Relaxed structures: Al5As4Sb

In Al5As4Sb, one As atom in 12 (site 2 of 2) was replaced by Si, S or Ge. All runs used one cell of 30 atoms, in which the atoms and the lattice relaxed.

Al5As4Sb (Cm), relaxed in r2SCAN:
{"group": "Cm", "cell": {"a": 7.069, "b": 20.442, "c": 4.083, "beta": 125.27}, "sites": [["Al", "2a", 0.03, 0, 0.03], ["Al", "4b", 0.4924, 0.1072, 0.9923], ["Al", "4b", 0.4933, 0.3, 0.9933], ["As", "4b", 0.2494, 0.2969, 0.2494], ["As", "4b", 0.2506, 0.1036, 0.2506], ["Sb", "2a", 0.2488, 0.5, 0.2488]]}

Al5As4Sb (Cm), relaxed in PBEsol:
{"group": "Cm", "cell": {"a": 7.059, "b": 20.415, "c": 4.078, "beta": 125.27}, "sites": [["Al", "2a", 0.4699, 0.5, 0.9699], ["Al", "4b", 0.0069, 0.1999, 0.007], ["Al", "4b", 0.0075, 0.3927, 0.0075], ["As", "4b", 0.2493, 0.3965, 0.7493], ["As", "4b", 0.2505, 0.2033, 0.7504], ["Sb", "2a", 0.2516, 0, 0.7516]]}

Si substituting for As (site 2 of 2) in Al5As4Sb (Cm), 1 in 12, relaxed in r2SCAN:
30
Lattice="4.0824 0.0008 -5.8016 -8.1338 -0.0049 -5.7796 2.046 10.2218 -2.8989" pbc="T T T"
As -2.016 8.105 -13.035
Al 0.032 7.975 -11.614
Al -4.051 -0.001 -11.385
Sb 0.019 10.216 -10.17
As -4.054 2.115 -10.126
As -4.06 6.063 -10.122
Si 0.013 6.063 -10.127
Al -1.981 6.123 -8.751
Al 2.029 6.134 -8.767
Al -2.003 2.206 -8.731
Al -1.998 10.208 -8.487
Al 2.056 10.218 -8.495
Sb -6.095 -0.003 -7.246
As -6.098 4.144 -7.237
As -2.034 4.144 -7.238
As 2.057 4.158 -7.247
As -2.031 8.1 -7.236
As 2.059 8.103 -7.24
Al -4.055 4.129 -5.807
Al 0.011 4.1 -5.846
Al 4.089 4.1 -5.838
Al 0.014 8.014 -5.844
Al 4.094 8.017 -5.834
As 0.002 2.122 -4.351
As -4.065 2.109 -4.345
As 0.014 6.068 -4.346
Al -2.03 2.209 -2.936
Al 2.039 2.201 -2.944
Al 2.041 6.129 -2.943
Sb -2.042 -0.002 -1.469

Si substituting for As (site 2 of 2) in Al5As4Sb (Cm), 1 in 12, relaxed in PBEsol:
30
Lattice="4.079 0.0003 -5.7921 -8.1188 -0.0037 -5.7644 2.0428 10.2089 -2.8943" pbc="T T T"
As -2.007 8.097 -13.006
Al 0.036 7.96 -11.585
Al -4.04 0.001 -11.361
Sb 0.021 10.203 -10.157
As -4.043 2.113 -10.103
Si 0.015 6.048 -10.105
As -4.049 6.053 -10.097
Al 2.029 6.129 -8.754
Al -1.993 2.207 -8.711
Al -1.973 6.118 -8.732
Al -1.989 10.193 -8.469
Al 2.054 10.204 -8.481
Sb -6.083 -0.002 -7.23
As -6.085 4.144 -7.217
As -2.031 4.145 -7.222
As 2.058 4.16 -7.233
As -2.03 8.088 -7.22
As 2.059 8.091 -7.228
Al -4.046 4.122 -5.792
Al 0.014 4.094 -5.838
Al 4.086 4.092 -5.829
Al 0.016 8.002 -5.833
Al 4.09 8.005 -5.823
As -4.057 2.106 -4.338
As 0.002 2.12 -4.345
As 0.014 6.057 -4.336
Al -2.027 2.209 -2.929
Al 2.037 2.2 -2.939
Al 2.039 6.124 -2.937
Sb -2.04 -0.001 -1.47

S substituting for As (site 2 of 2) in Al5As4Sb (Cm), 1 in 12, relaxed in r2SCAN:
30
Lattice="4.0663 0 -5.7445 -8.1673 0.0009 -5.7692 2.0324 10.1603 -2.8728" pbc="T T T"
Al -2.057 10.157 -14.194
As -2.058 8.037 -12.931
Al -0.025 7.966 -11.572
As -4.102 2.113 -10.074
As -4.093 6.034 -10.089
S -0.016 6.037 -10.076
Sb -0.018 10.127 -10.058
Sb -4.1 10.153 -10.088
Al -2.08 2.159 -8.679
Al -2.084 6.093 -8.677
Al 2.042 6.092 -8.655
As -6.126 4.144 -7.19
As -2.041 4.136 -7.196
As 2.01 4.128 -7.201
As -2.039 8.044 -7.192
As 2.011 8.053 -7.199
Al -4.092 4.081 -5.822
Al -0.009 4.061 -5.789
Al 4.053 4.07 -5.798
Al -0.009 7.985 -5.8
Al 4.053 7.974 -5.812
Al -4.11 0.025 -5.574
Al -0.004 0.011 -5.57
As 0.002 2.113 -4.3
As -4.085 2.151 -4.302
As -0.016 6.033 -4.324
Sb 0.004 10.156 -4.314
Al -2.038 2.171 -2.929
Al 2.042 2.182 -2.909
Al 2.029 6.091 -2.913

S substituting for As (site 2 of 2) in Al5As4Sb (Cm), 1 in 12, relaxed in PBEsol:
30
Lattice="4.0706 0.0002 -5.7343 -8.1592 0.0002 -5.7471 2.0353 10.1472 -2.8676" pbc="T T T"
Al -2.037 10.141 -14.153
As -2.047 8.023 -12.893
Al -0.009 7.946 -11.54
As -4.081 6.021 -10.059
Sb -4.09 10.137 -10.063
As -4.094 2.111 -10.048
S -0.007 6.028 -10.045
Sb -0.008 10.112 -10.035
Al -2.072 2.157 -8.655
Al -2.062 6.087 -8.661
Al 2.039 6.086 -8.647
As -6.118 4.146 -7.162
As -2.031 4.135 -7.176
As 2.012 4.127 -7.188
As -2.03 8.035 -7.173
As 2.011 8.042 -7.186
Al -4.08 4.084 -5.8
Al -0.002 4.053 -5.776
Al 4.056 4.065 -5.794
Al -0.002 7.971 -5.784
Al 4.055 7.959 -5.805
Al -4.103 0.027 -5.557
Al 0.004 0.013 -5.557
As -4.081 2.15 -4.286
As 0.007 2.11 -4.285
As -0.013 6.021 -4.311
Sb 0.011 10.14 -4.301
Al -2.033 2.166 -2.918
Al 2.047 2.183 -2.898
Al 2.034 6.086 -2.911

Ge substituting for As (site 2 of 2) in Al5As4Sb (Cm), 1 in 12, relaxed in r2SCAN:
30
Lattice="4.0827 0.0013 -5.8061 -8.1411 -0.0088 -5.7889 2.0498 10.2203 -2.8995" pbc="T T T"
As -2.021 8.101 -13.051
Al 0.028 7.983 -11.635
Al -4.059 -0.003 -11.403
Sb 0.02 10.213 -10.177
As -4.059 2.109 -10.137
As -4.066 6.058 -10.135
Ge 0.013 6.058 -10.131
Al -1.997 6.118 -8.752
Al 2.04 6.136 -8.763
Al -2.008 2.202 -8.745
Al -2 10.206 -8.498
Al 2.058 10.215 -8.503
Sb -6.1 -0.005 -7.254
As -6.107 4.137 -7.25
As -2.036 4.136 -7.245
As 2.059 4.156 -7.25
As -2.03 8.098 -7.242
As 2.064 8.104 -7.241
Al -4.064 4.115 -5.825
Al 0.01 4.098 -5.85
Al 4.091 4.098 -5.84
Al 0.015 8.014 -5.847
Al 4.098 8.019 -5.835
As 0.001 2.12 -4.356
As 0.017 6.066 -4.35
As -4.066 2.106 -4.349
Al -2.031 2.209 -2.94
Al 2.038 2.199 -2.949
Al 2.043 6.128 -2.946
Sb -2.044 -0.001 -1.471

Ge substituting for As (site 2 of 2) in Al5As4Sb (Cm), 1 in 12, relaxed in PBEsol:
30
Lattice="4.0787 0.0014 -5.7972 -8.1258 -0.0062 -5.7748 2.0458 10.2106 -2.8967" pbc="T T T"
As -2.013 8.098 -13.026
Al 0.031 7.974 -11.609
Al -4.05 0 -11.381
As -4.048 2.11 -10.116
Ge 0.014 6.048 -10.113
As -4.056 6.052 -10.112
Al 2.041 6.132 -8.751
Al -1.998 2.205 -8.726
Al -1.992 6.117 -8.733
Al -1.992 10.195 -8.484
Al 2.055 10.205 -8.492
Sb -2.024 -0.004 -7.271
Sb -6.088 -0.002 -7.24
As -6.094 4.14 -7.233
As -2.033 4.14 -7.23
As 2.059 4.159 -7.238
As -2.029 8.091 -7.228
As 2.063 8.096 -7.231
Al -4.055 4.108 -5.811
Al 0.013 4.094 -5.843
Al 4.087 4.091 -5.831
Al 0.016 8.005 -5.838
Al 4.094 8.011 -5.825
As 0.001 2.118 -4.351
As -4.059 2.103 -4.344
As 0.017 6.058 -4.342
Al -2.027 2.21 -2.934
Al 2.035 2.198 -2.944
Al 2.04 6.125 -2.941
Sb -2.042 0 -1.473
